Relaxed structures: ZnAs

The amount of Ga in ZnAs was varied, by putting it in place of one Zn atom in cells of 32 and 16 atoms. In each cell the atoms and the lattice relaxed.

ZnAs (Pbca), relaxed in PBE (VASP):
{"group": "Pbca", "cell": {"a": 5.751, "b": 7.33, "c": 7.645}, "sites": [["As", "8c", 0.1365, 0.0742, 0.1017], ["Zn", "8c", 0.0409, 0.6166, 0.8665]]}

ZnAs (Pbca), relaxed in LDA (CP2K):
{"group": "Pbca", "cell": {"a": 5.591, "b": 7.142, "c": 7.453}, "sites": [["As", "8c", 0.1376, 0.0758, 0.1026], ["Zn", "8c", 0.0387, 0.614, 0.8672]]}

Ga substituting for Zn in ZnAs (Pbca), 6.25% Ga, relaxed in PBE (VASP):
32
Lattice="-5.7658 7.3472 -0.0004 -5.7683 -7.3491 -0.012 5.7754 0.007 7.683" pbc="T T T"
As -4.971 -6.791 0.761
As -3.663 -3.103 0.77
As -4.971 0.534 0.777
As -3.689 4.217 0.78
Zn -8.406 -0.882 1.023
Zn -2.625 -0.841 1.033
Zn -6.007 2.786 1.007
Zn -5.965 -4.517 1.053
Zn -3.155 -4.581 2.734
Zn 0.262 -0.854 2.789
Zn -5.527 -0.834 2.815
Zn -3.113 2.813 2.802
As -0.771 -3.125 3.04
As -7.872 0.533 3.041
As -6.55 -3.1 3.052
As -2.068 0.553 3.057
As 2.09 -0.554 4.621
As -3.672 -0.503 4.621
As -4.972 3.129 4.623
As 0.792 3.148 4.632
Ga -2.66 -2.83 4.846
Zn -0.214 0.84 4.866
Zn -6.075 0.901 4.875
Zn -2.638 4.529 4.865
Zn 2.639 0.849 6.641
Zn 0.263 -2.811 6.652
Zn -3.089 0.858 6.673
Zn 0.21 4.543 6.673
As -2.079 -4.233 6.911
As -0.778 -0.547 6.9
As -2.086 3.135 6.896
As -0.783 6.822 6.901

Ga substituting for Zn in ZnAs (Pbca), 6.25% Ga, relaxed in LDA (CP2K):
32
Lattice="-5.6067 7.1564 -0.0048 -5.6078 -7.1573 -0.0091 5.6165 0.0027 7.4904" pbc="T T T"
As -4.824 -6.604 0.754
As -3.566 -3.01 0.757
As -4.826 0.53 0.763
As -3.591 4.116 0.762
Zn -5.791 -4.383 1.023
Zn -8.184 -0.84 0.987
Zn -2.562 -0.8 0.999
Zn -5.825 2.734 0.97
Zn -3.057 -4.437 2.679
Zn 0.237 -0.816 2.727
Zn -3.012 2.762 2.736
Zn -5.387 -0.789 2.752
As -6.375 -3.005 2.968
As -0.758 -3.037 2.953
As -7.653 0.529 2.955
As -2.006 0.552 2.97
As 2.024 -0.557 4.511
As -3.583 -0.491 4.511
As -4.83 3.032 4.507
As 0.773 3.047 4.515
Ga -2.587 -2.76 4.736
Zn -0.202 0.797 4.739
Zn -5.903 0.857 4.743
Zn -2.577 4.388 4.736
Zn 0.251 -2.765 6.494
Zn -2.989 0.813 6.512
Zn 2.581 0.799 6.478
Zn 0.201 4.401 6.504
As -2.006 -4.148 6.736
As -0.761 -0.552 6.718
As -2.02 3.038 6.714
As -0.762 6.627 6.717

Ga substituting for Zn in ZnAs (Pbca), 12.5% Ga, relaxed in PBE (VASP):
16
Lattice="5.762 -0.0313 0.0166 -0.0399 7.4066 -0.0247 0.0219 -0.0258 7.7011" pbc="T T T"
As 0.812 0.517 0.775
As 2.077 4.242 0.763
Zn 3.097 6.513 1.019
Zn 5.545 2.748 1.064
Zn 2.619 2.78 2.751
Zn 0.195 6.552 2.784
As 3.669 0.535 3.062
As 4.969 4.233 3.053
As 0.771 3.162 4.616
As 2.028 6.899 4.608
Zn 5.501 0.835 4.893
Ga 3.091 4.557 4.903
Zn 2.682 0.808 6.696
Zn 0.23 4.545 6.688
As 4.956 6.796 6.905
As 3.71 3.075 6.963

Ga substituting for Zn in ZnAs (Pbca), 12.5% Ga, relaxed in LDA (CP2K):
16
Lattice="5.6065 -0.0267 0.0181 -0.034 7.2117 -0.0267 0.0239 -0.0279 7.4958" pbc="T T T"
As 2.025 4.145 0.745
As 0.799 0.516 0.766
Zn 5.422 2.705 1.024
Zn 3.015 6.359 0.987
Zn 2.551 2.729 2.689
Zn 0.175 6.4 2.717
As 3.57 0.537 2.976
As 4.831 4.136 2.956
As 0.757 3.057 4.495
As 1.964 6.707 4.493
Zn 5.339 0.802 4.767
Ga 3.007 4.43 4.771
Zn 2.63 0.761 6.525
Zn 0.23 4.399 6.512
As 4.83 6.598 6.714
As 3.626 2.976 6.76
